Relaxed structures: ScNbSi2

In ScNbSi2, every Si atom was replaced by Ge or Sn. Each began in the structure of ScNbSi2, and the atoms and the lattice relaxed within its symmetry.

ScNbGe2 (Pmn21), held on the lattice of ScNbSi2, relaxed in PBE (GPAW):
{"group": "Pmn2_1", "cell": {"a": 3.686, "b": 6.95, "c": 5.172}, "sites": [["Ge", "2a", 0, 0.2084, 0.8442], ["Ge", "2a", 0, 0.701, 0.6576], ["Nb", "2a", 0, 0.5672, 0.128], ["Sc", "2a", 0, 0.0744, 0.3701]]}
